Relaxed structures: Cd3HgTe4

The Cd and Hg atoms of Cd3HgTe4 were arranged in different patterns on the sites that they share. All patterns used one cell of 16 atoms with 8 of these sites, and the atoms and the lattice relaxed.

Cd3HgTe4 (Fmm2), relaxed in HSE06 (VASP):
{"group": "Fmm2", "cell": {"a": 9.279, "b": 9.281, "c": 13.133}, "sites": [["Cd", "4a", 0, 0, 0.5001], ["Cd", "8b", 0.25, 0.25, 0.25], ["Hg", "4a", 0, 0, 0], ["Te", "8c", 0, 0.2499, 0.6251], ["Te", "8d", 0.2499, 0, 0.3749]]}

Cd3HgTe4 (Fmm2), relaxed in PBEsol (VASP):
{"group": "Fmm2", "cell": {"a": 9.192, "b": 9.198, "c": 12.984}, "sites": [["Cd", "4a", 0, 0, 0.5001], ["Cd", "8b", 0.25, 0.25, 0.25], ["Hg", "4a", 0, 0, 0.9999], ["Te", "8c", 0, 0.2495, 0.6253], ["Te", "8d", 0.2493, 0, 0.3747]]}

Cd3HgTe4 (Fmm2), relaxed in r2SCAN (VASP):
{"group": "Fmm2", "cell": {"a": 9.282, "b": 9.285, "c": 13.12}, "sites": [["Cd", "4a", 0, 0, 0.5001], ["Cd", "8b", 0.25, 0.25, 0.25], ["Hg", "4a", 0, 0, 0.9999], ["Te", "8c", 0, 0.2494, 0.6253], ["Te", "8d", 0.2493, 0, 0.3747]]}

Cd3HgTe4 (Pc), relaxed in HSE06 (VASP):
{"group": "Pc", "cell": {"a": 8.04, "b": 9.28, "c": 8.043, "beta": 109.53}, "sites": [["Cd", "2a", 0.0001, 0.3749, 0.5001], ["Cd", "2a", 0.0006, 0.1248, 0.9999], ["Cd", "2a", 0.4995, 0.3749, 0], ["Hg", "2a", 0.5002, 0.1249, 0.5001], ["Te", "2a", 0.1247, 0.375, 0.8748], ["Te", "2a", 0.1249, 0.1251, 0.3748], ["Te", "2a", 0.625, 0.3752, 0.375], ["Te", "2a", 0.6252, 0.125, 0.8752]]}

Cd3HgTe4 (Pc), relaxed in PBEsol (VASP):
{"group": "Pc", "cell": {"a": 7.955, "b": 9.196, "c": 7.957, "beta": 109.43}, "sites": [["Cd", "2a", 0.0001, 0.3751, 0.4999], ["Cd", "2a", 0.0006, 0.125, 0.9999], ["Cd", "2a", 0.4995, 0.375, 0.9999], ["Hg", "2a", 0.5, 0.1253, 0.5006], ["Te", "2a", 0.124, 0.1251, 0.3745], ["Te", "2a", 0.1248, 0.375, 0.8746], ["Te", "2a", 0.6253, 0.3757, 0.3746], ["Te", "2a", 0.6256, 0.1253, 0.876]]}

Cd3HgTe4 (Pc), relaxed in r2SCAN (VASP):
{"group": "Pc", "cell": {"a": 8.035, "b": 9.284, "c": 8.038, "beta": 109.46}, "sites": [["Cd", "2a", 0.0001, 0.3751, 0.4999], ["Cd", "2a", 0.0008, 0.1249, 0.9998], ["Cd", "2a", 0.4993, 0.375, 0.9999], ["Hg", "2a", 0.5001, 0.1252, 0.5006], ["Te", "2a", 0.124, 0.1252, 0.3744], ["Te", "2a", 0.1247, 0.375, 0.8746], ["Te", "2a", 0.6252, 0.3758, 0.3745], ["Te", "2a", 0.6257, 0.1254, 0.8761]]}

Cd3HgTe4 (Pmm2), relaxed in HSE06 (VASP):
{"group": "Pmm2", "cell": {"a": 4.641, "b": 9.279, "c": 6.565}, "sites": [["Cd", "1c", 0.5, 0, 0.5004], ["Cd", "2g", 0, 0.2501, 0], ["Hg", "1d", 0.5, 0.5, 0.4999], ["Te", "1a", 0, 0, 0.7502], ["Te", "1b", 0, 0.5, 0.75], ["Te", "2h", 0.5, 0.2499, 0.2498]]}

Cd3HgTe4 (Pmm2), relaxed in PBEsol (VASP):
{"group": "Pmm2", "cell": {"a": 4.598, "b": 9.195, "c": 6.491}, "sites": [["Cd", "1c", 0.5, 0, 0.5], ["Cd", "2g", 0, 0.2497, 0], ["Hg", "1d", 0.5, 0.5, 0.5004], ["Te", "1a", 0, 0, 0.7495], ["Te", "1b", 0, 0.5, 0.7514], ["Te", "2h", 0.5, 0.2495, 0.2493]]}

Cd3HgTe4 (Amm2), relaxed in HSE06 (VASP):
{"group": "Amm2", "cell": {"a": 4.642, "b": 9.278, "c": 13.13}, "sites": [["Cd", "2b", 0.5, 0, 0.5002], ["Cd", "4d", 0, 0.2495, 0.7501], ["Hg", "2b", 0.5, 0, 0.0001], ["Te", "2a", 0, 0, 0.1251], ["Te", "2a", 0, 0, 0.6248], ["Te", "4e", 0.5, 0.2498, 0.3748]]}

Cd3HgTe4 (Amm2), relaxed in PBEsol (VASP):
{"group": "Amm2", "cell": {"a": 4.6, "b": 9.191, "c": 12.982}, "sites": [["Cd", "2b", 0.5, 0, 0.5001], ["Cd", "4d", 0, 0.2494, 0.75], ["Hg", "2b", 0.5, 0, 0.0001], ["Te", "2a", 0, 0, 0.1257], ["Te", "2a", 0, 0, 0.6248], ["Te", "4e", 0.5, 0.2494, 0.3746]]}
